Relaxed structures: Al6As5Sb

In Al6As5Sb, every Al atom was replaced by Ga or In. Each began in the structure of Al6As5Sb, and the atoms and the lattice relaxed within its symmetry.

Al6As5Sb (P-4m2), relaxed in r2SCAN+D3(BJ)-ATM (our DFT code):
{"group": "P-4m2", "cell": {"a": 4.06, "c": 17.207}, "sites": [["Al", "2g", 0, 0.5, 0.0947], ["Al", "2g", 0, 0.5, 0.419], ["Al", "2g", 0, 0.5, 0.7429], ["As", "1d", 0, 0, 0.5], ["As", "2e", 0, 0, 0.176], ["As", "2f", 0.5, 0.5, 0.338], ["Sb", "1b", 0.5, 0.5, 0]]}

Al6As5Sb (P-4m2), relaxed in LDA (SIESTA):
{"group": "P-4m2", "cell": {"a": 4.052, "c": 17.164}, "sites": [["Al", "2g", 0, 0.5, 0.0944], ["Al", "2g", 0, 0.5, 0.419], ["Al", "2g", 0, 0.5, 0.7431], ["As", "1d", 0, 0, 0.5], ["As", "2e", 0, 0, 0.1758], ["As", "2f", 0.5, 0.5, 0.3379], ["Sb", "1b", 0.5, 0.5, 0]]}

Ga6As5Sb (P-4m2), relaxed in r2SCAN (our DFT code):
{"group": "P-4m2", "cell": {"a": 4.065, "c": 17.218}, "sites": [["As", "1d", 0, 0, 0.5], ["As", "2e", 0, 0, 0.175], ["As", "2f", 0.5, 0.5, 0.3375], ["Ga", "2g", 0, 0.5, 0.0936], ["Ga", "2g", 0, 0.5, 0.4188], ["Ga", "2g", 0, 0.5, 0.7437], ["Sb", "1b", 0.5, 0.5, 0]]}

Ga6As5Sb (P-4m2), relaxed in PBEsol (our DFT code):
{"group": "P-4m2", "cell": {"a": 4.059, "c": 17.179}, "sites": [["As", "1d", 0, 0, 0.5], ["As", "2e", 0, 0, 0.1749], ["As", "2f", 0.5, 0.5, 0.3375], ["Ga", "2g", 0, 0.5, 0.0936], ["Ga", "2g", 0, 0.5, 0.4188], ["Ga", "2g", 0, 0.5, 0.7437], ["Sb", "1b", 0.5, 0.5, 0]]}

Ga6As5Sb (P-4m2), relaxed in r2SCAN+D3(BJ)-ATM (our DFT code):
{"group": "P-4m2", "cell": {"a": 4.049, "c": 17.151}, "sites": [["As", "1d", 0, 0, 0.5], ["As", "2e", 0, 0, 0.175], ["As", "2f", 0.5, 0.5, 0.3376], ["Ga", "2g", 0, 0.5, 0.0937], ["Ga", "2g", 0, 0.5, 0.4188], ["Ga", "2g", 0, 0.5, 0.7436], ["Sb", "1b", 0.5, 0.5, 0]]}

Ga6As5Sb (P-4m2), relaxed in LDA (SIESTA):
{"group": "P-4m2", "cell": {"a": 4.042, "c": 17.108}, "sites": [["As", "1d", 0, 0, 0.5], ["As", "2e", 0, 0, 0.1748], ["As", "2f", 0.5, 0.5, 0.3374], ["Ga", "2g", 0, 0.5, 0.0934], ["Ga", "2g", 0, 0.5, 0.4187], ["Ga", "2g", 0, 0.5, 0.7438], ["Sb", "1b", 0.5, 0.5, 0]]}

In6As5Sb (P-4m2), relaxed in PBEsol (our DFT code):
{"group": "P-4m2", "cell": {"a": 4.362, "c": 18.434}, "sites": [["As", "1d", 0, 0, 0.5], ["As", "2e", 0, 0, 0.1748], ["As", "2f", 0.5, 0.5, 0.3374], ["In", "2g", 0, 0.5, 0.0933], ["In", "2g", 0, 0.5, 0.4188], ["In", "2g", 0, 0.5, 0.7437], ["Sb", "1b", 0.5, 0.5, 0]]}

In6As5Sb (P-4m2), relaxed in r2SCAN+D3(BJ)-ATM (our DFT code):
{"group": "P-4m2", "cell": {"a": 4.361, "c": 18.447}, "sites": [["As", "1d", 0, 0, 0.5], ["As", "2e", 0, 0, 0.1749], ["As", "2f", 0.5, 0.5, 0.3375], ["In", "2g", 0, 0.5, 0.0935], ["In", "2g", 0, 0.5, 0.4188], ["In", "2g", 0, 0.5, 0.7436], ["Sb", "1b", 0.5, 0.5, 0]]}

In6As5Sb (P-4m2), relaxed in LDA (SIESTA):
{"group": "P-4m2", "cell": {"a": 4.333, "c": 18.311}, "sites": [["As", "1d", 0, 0, 0.5], ["As", "2e", 0, 0, 0.1746], ["As", "2f", 0.5, 0.5, 0.3374], ["In", "2g", 0, 0.5, 0.0931], ["In", "2g", 0, 0.5, 0.4187], ["In", "2g", 0, 0.5, 0.7439], ["Sb", "1b", 0.5, 0.5, 0]]}

Ga6As5Sb (P-4m2), held on the lattice of Al6As5Sb, relaxed in r2SCAN (our DFT code):
{"group": "P-4m2", "cell": {"a": 4.075, "c": 17.27}, "sites": [["As", "1d", 0, 0, 0.5], ["As", "2e", 0, 0, 0.1749], ["As", "2f", 0.5, 0.5, 0.3375], ["Ga", "2g", 0, 0.5, 0.0936], ["Ga", "2g", 0, 0.5, 0.4188], ["Ga", "2g", 0, 0.5, 0.7437], ["Sb", "1b", 0.5, 0.5, 0]]}

Ga6As5Sb (P-4m2), held on the lattice of Al6As5Sb, relaxed in PBEsol (our DFT code):
{"group": "P-4m2", "cell": {"a": 4.072, "c": 17.243}, "sites": [["As", "1d", 0, 0, 0.5], ["As", "2e", 0, 0, 0.1749], ["As", "2f", 0.5, 0.5, 0.3375], ["Ga", "2g", 0, 0.5, 0.0935], ["Ga", "2g", 0, 0.5, 0.4188], ["Ga", "2g", 0, 0.5, 0.7437], ["Sb", "1b", 0.5, 0.5, 0]]}

Ga6As5Sb (P-4m2), held on the lattice of Al6As5Sb, relaxed in r2SCAN+D3(BJ)-ATM (our DFT code):
{"group": "P-4m2", "cell": {"a": 4.06, "c": 17.206}, "sites": [["As", "1d", 0, 0, 0.5], ["As", "2e", 0, 0, 0.175], ["As", "2f", 0.5, 0.5, 0.3375], ["Ga", "2g", 0, 0.5, 0.0937], ["Ga", "2g", 0, 0.5, 0.4188], ["Ga", "2g", 0, 0.5, 0.7437], ["Sb", "1b", 0.5, 0.5, 0]]}

Ga6As5Sb (P-4m2), held on the lattice of Al6As5Sb, relaxed in LDA (SIESTA):
{"group": "P-4m2", "cell": {"a": 4.052, "c": 17.164}, "sites": [["As", "1d", 0, 0, 0.5], ["As", "2e", 0, 0, 0.1747], ["As", "2f", 0.5, 0.5, 0.3374], ["Ga", "2g", 0, 0.5, 0.0933], ["Ga", "2g", 0, 0.5, 0.4187], ["Ga", "2g", 0, 0.5, 0.7439], ["Sb", "1b", 0.5, 0.5, 0]]}
